Relaxed structures: ZnGa6SiN8

Hydrostatic pressure was applied to ZnGa6SiN8. The atoms and the lattice relaxed at each pressure.

ZnGa6SiN8 (Pm), relaxed in LDA (GPAW):
{"group": "Pm", "cell": {"a": 5.512, "b": 3.147, "c": 10.29, "beta": 90.25}, "sites": [["Ga", "1a", 0.3284, 0, 0.4951], ["Ga", "1a", 0.3363, 0, 0.0012], ["Ga", "1a", 0.9987, 0, 0.7493], ["Ga", "1b", 0.501, 0.5, 0.7495], ["Ga", "1b", 0.8309, 0.5, 0.0058], ["Ga", "1b", 0.8331, 0.5, 0.4949], ["N", "1a", 0.0032, 0, 0.0772], ["N", "1a", 0.3045, 0, 0.3077], ["N", "1a", 0.3302, 0, 0.8105], ["N", "1a", 0.9968, 0, 0.5602], ["N", "1b", 0.5006, 0.5, 0.0588], ["N", "1b", 0.5017, 0.5, 0.5578], ["N", "1b", 0.8344, 0.5, 0.8157], ["N", "1b", 0.8621, 0.5, 0.3005], ["Si", "1a", 0.0116, 0, 0.2498], ["Zn", "1b", 0.4931, 0.5, 0.2477]]}

ZnGa6SiN8 (Pm), at 3 GPa, relaxed in PBEsol (VASP):
{"group": "Pm", "cell": {"a": 5.476, "b": 3.124, "c": 10.232, "beta": 90.24}, "sites": [["Ga", "1a", 0.3285, 0, 0.4962], ["Ga", "1a", 0.3364, 0, 0], ["Ga", "1a", 0.999, 0, 0.7493], ["Ga", "1b", 0.5009, 0.5, 0.7496], ["Ga", "1b", 0.8307, 0.5, 0.0047], ["Ga", "1b", 0.8331, 0.5, 0.4965], ["N", "1a", 0.0029, 0, 0.0761], ["N", "1a", 0.3034, 0, 0.3105], ["N", "1a", 0.3298, 0, 0.8098], ["N", "1a", 0.9967, 0, 0.5608], ["N", "1b", 0.5006, 0.5, 0.0549], ["N", "1b", 0.5019, 0.5, 0.5583], ["N", "1b", 0.8348, 0.5, 0.8151], ["N", "1b", 0.8622, 0.5, 0.3023], ["Si", "1a", 0.011, 0, 0.2501], ["Zn", "1b", 0.4949, 0.5, 0.2473]]}

ZnGa6SiN8 (Pm), at 6 GPa, relaxed in PBEsol (VASP):
{"group": "Pm", "cell": {"a": 5.45, "b": 3.109, "c": 10.185, "beta": 90.24}, "sites": [["Ga", "1a", 0.3287, 0, 0.4963], ["Ga", "1a", 0.336, 0, 0], ["Ga", "1a", 0.9988, 0, 0.7492], ["Ga", "1b", 0.5008, 0.5, 0.7497], ["Ga", "1b", 0.8308, 0.5, 0.0046], ["Ga", "1b", 0.833, 0.5, 0.4963], ["N", "1a", 0.0028, 0, 0.076], ["N", "1a", 0.3039, 0, 0.3105], ["N", "1a", 0.3296, 0, 0.8098], ["N", "1a", 0.9968, 0, 0.5607], ["N", "1b", 0.5006, 0.5, 0.0551], ["N", "1b", 0.502, 0.5, 0.5585], ["N", "1b", 0.8347, 0.5, 0.8151], ["N", "1b", 0.8619, 0.5, 0.3023], ["Si", "1a", 0.0108, 0, 0.2502], ["Zn", "1b", 0.4956, 0.5, 0.2474]]}

ZnGa6SiN8 (Pm), at 9 GPa, relaxed in PBEsol (VASP):
{"group": "Pm", "cell": {"a": 5.426, "b": 3.094, "c": 10.141, "beta": 90.23}, "sites": [["Ga", "1a", 0.3288, 0, 0.4964], ["Ga", "1a", 0.3357, 0, 0.0001], ["Ga", "1a", 0.9987, 0, 0.7491], ["Ga", "1b", 0.5009, 0.5, 0.7497], ["Ga", "1b", 0.8309, 0.5, 0.0045], ["Ga", "1b", 0.8328, 0.5, 0.4962], ["N", "1a", 0.0027, 0, 0.076], ["N", "1a", 0.3043, 0, 0.3105], ["N", "1a", 0.3295, 0, 0.8098], ["N", "1a", 0.9967, 0, 0.5607], ["N", "1b", 0.5005, 0.5, 0.0552], ["N", "1b", 0.502, 0.5, 0.5586], ["N", "1b", 0.8347, 0.5, 0.8151], ["N", "1b", 0.8616, 0.5, 0.3022], ["Si", "1a", 0.0106, 0, 0.2502], ["Zn", "1b", 0.4962, 0.5, 0.2475]]}

ZnGa6SiN8 (Pm), at 12 GPa, relaxed in PBEsol (VASP):
{"group": "Pm", "cell": {"a": 5.402, "b": 3.081, "c": 10.099, "beta": 90.23}, "sites": [["Ga", "1a", 0.3289, 0, 0.4964], ["Ga", "1a", 0.3353, 0, 0.0001], ["Ga", "1a", 0.9987, 0, 0.749], ["Ga", "1b", 0.5009, 0.5, 0.7498], ["Ga", "1b", 0.831, 0.5, 0.0044], ["Ga", "1b", 0.8326, 0.5, 0.496], ["N", "1a", 0.0026, 0, 0.0759], ["N", "1a", 0.3047, 0, 0.3104], ["N", "1a", 0.3294, 0, 0.8099], ["N", "1a", 0.9967, 0, 0.5606], ["N", "1b", 0.5005, 0.5, 0.0553], ["N", "1b", 0.5021, 0.5, 0.5587], ["N", "1b", 0.8346, 0.5, 0.8151], ["N", "1b", 0.8614, 0.5, 0.3022], ["Si", "1a", 0.0105, 0, 0.2502], ["Zn", "1b", 0.4967, 0.5, 0.2476]]}

ZnGa6SiN8 (Pm), at 12 GPa, relaxed in LDA (GPAW):
{"group": "Pm", "cell": {"a": 5.419, "b": 3.093, "c": 10.126, "beta": 90.24}, "sites": [["Ga", "1a", 0.3287, 0, 0.4949], ["Ga", "1a", 0.3352, 0, 0.0015], ["Ga", "1a", 0.9984, 0, 0.7489], ["Ga", "1b", 0.5011, 0.5, 0.7496], ["Ga", "1b", 0.8311, 0.5, 0.0056], ["Ga", "1b", 0.8324, 0.5, 0.494], ["N", "1a", 0.0028, 0, 0.0771], ["N", "1a", 0.3062, 0, 0.3072], ["N", "1a", 0.3297, 0, 0.8108], ["N", "1a", 0.9967, 0, 0.5598], ["N", "1b", 0.5005, 0.5, 0.0598], ["N", "1b", 0.5017, 0.5, 0.5582], ["N", "1b", 0.8343, 0.5, 0.8158], ["N", "1b", 0.861, 0.5, 0.3], ["Si", "1a", 0.0109, 0, 0.2498], ["Zn", "1b", 0.4961, 0.5, 0.2486]]}
